Computed properties of CaFeIrGe2 (F222)

This crystal was derived from CaMnIrGe2 (I-4m2) by replacing Mn by Fe, then rearranging the Fe and Ir atoms into a pattern of space group F222.

Method
The geometry is from r2SCAN (our DFT code, 500 eV cutoff) under symmetry constraints. Single-point runs followed with the hybrid HSE06 (our DFT code). Values from PBEsol (our DFT code) and the machine-learned potential PET-OMat-S follow a separate relaxation.

Computing times, on virtual CPUs of a shared AMD EPYC server
Method | k-points | One run
r2SCAN (our DFT code) | 7×7×7 | 2.1 min on 8 CPUs
r2SCAN (VASP) | 7×7×7 | not given
PBEsol (our DFT code) | 7×7×7 | 67 s on 12 CPUs
r2SCAN (our DFT code, second run) | 7×7×7 | 3.7 min on 2 CPUs
HSE06 (our DFT code) | 7×7×7 | 7.4 min on 16 CPUs
PET-OMat-S | n/a | under 1 s on 1 CPU
PBEsol+DMFT (w2dynamics) | 8×8×8 | not given
One run is the wall time to compute the 15-atom cell from scratch, at fixed geometry with those k-points, plus any analysis of its bands, orbitals and charges, which differs between methods. DMFT's k-points and times are for primitive cells, which can have fewer atoms, and one run covers its bands and all the iterations of its loop.

r2SCAN tends to overstate a metal's moments. HSE06 tends to make a metal's bands too wide and its moments too large, so a GGA is often nearer to measurement. The density of states is a broadened average over interpolated bands, and can be 20% or more from the value at the Fermi level itself. The spins were started parallel, and another order may lie lower.

Properties
Property | r2SCAN | HSE06 | PBEsol | PET-OMat-S
Formation energy (eV/atom) | −0.495 | n/a | −0.519 | −0.491
Spin moment per atom (μB) | 0.50 | 0.56 | 0.07 | n/a
Volume per atom (Å³) | 17.61 | n/a | 16.82 | 17.56
Bulk modulus (GPa) | n/a | n/a | n/a | 104
Density of states within 0.4 eV of E_F (states/eV per atom) | 0.44 | 0.28 | 0.65 | n/a

It has no band gap in r2SCAN. It has none in HSE06 either. Dynamical mean-field theory (PBEsol+DMFT in w2dynamics; U = 6.6 eV and J = 0.82 eV on Fe d) describes the paramagnet at 600 K. Such results depend on U and J. The paramagnet is a metal whose quasiparticles are damped, so its mass enhancement is rough. It has a mass enhancement of 2.3 and unscreened d moments of up to 1.4 μB.

Stability
At 0 K, PET-OMat-S finds no imaginary vibration in a supercell of 60 atoms. In r2SCAN another ordering, of space group C2, lies 4 meV/atom lower.

Structure
Orthorhombic, F222 (No. 22), with a = 5.667 Å, b = 10.619 Å, c = 17.556 Å
Ca 4a (0, 0, 0), 8g (0, 0, 0.3338)
Fe 8h (1/4, 1/4, 0.0820), 4c (1/4, 1/4, 1/4)
Ir 4d (1/4, 1/4, 3/4), 8h (1/4, 1/4, 0.5852)
Ge 8f (0, 0.3760, 0), 16k (0.003, 0.1207, 0.1664)